Hexagonal ZrRu6P4 from first principles

This crystal was modelled from ScRu6P4 (P-6m2) by replacing Sc by Zr.

Structure relaxed by r2SCAN in our DFT code. Relaxed separately: PBEsol (our DFT code).

Computing times, on virtual CPUs of a shared AMD EPYC server
Method | k-points | One run
r2SCAN (our DFT code) | 6×6×9 | 50 s on 1 CPU
PBEsol (our DFT code) | 6×6×9 | 34 s on 1 CPU
MS-B86bl (VASP) | 6×6×9 | not given
LAK (VASP) | 6×6×9 | not given
HSE06 (our DFT code) | 6×6×9 | 76 s on 8 CPUs
One run is the wall time to compute the 11-atom cell from scratch, at fixed geometry with those k-points, plus any analysis of its bands, orbitals and charges, which differs between methods.

The formation energy's elemental references include orthorhombic P. The resistivity is only the part that phonons cause in a perfect, ordered crystal, by the Boltzmann equation with harmonic phonons and no thermal expansion. In tests, half of 74 compounds measured 1.1 to 2 times r2SCAN's value, or 1.2 to 2.1 times PBEsol's, in part from their defects. A quarter measured more, carbides often several times as much, and a few about a third less than was computed. The mean over directions is the inverse of the mean conductivity, and is near a polycrystal's value.

Method | Formation energy (eV/atom) | Volume per atom (Å³) | Resistivity from phonons at 300 K (mean over directions), in μΩ cm | Bulk modulus (GPa)
r2SCAN | −0.785 | 13.66 | 60.3 | n/a
PBEsol | −0.795 | 13.46 | 53.2 | 273

It has no band gap in r2SCAN, and the states at the Fermi level are mainly Ru d. It has none in HSE06 either.

At 0 K, r2SCAN finds no imaginary vibration in a supercell of 176 atoms.

{"space_group": "P-6m2 (No. 187)", "abc_angstrom": [6.84, 6.84, 3.708], "angles": [90, 90, 120], "sites": [["P", "1a", 0, 0, 0], ["P", "3k", 0.0449, 0.5224, 0.5], ["Zr", "1e", 0.6667, 0.3333, 0], ["Ru", "3j", 0.2002, 0.4005, 0], ["Ru", "3k", 0.2753, 0.1377, 0.5]]}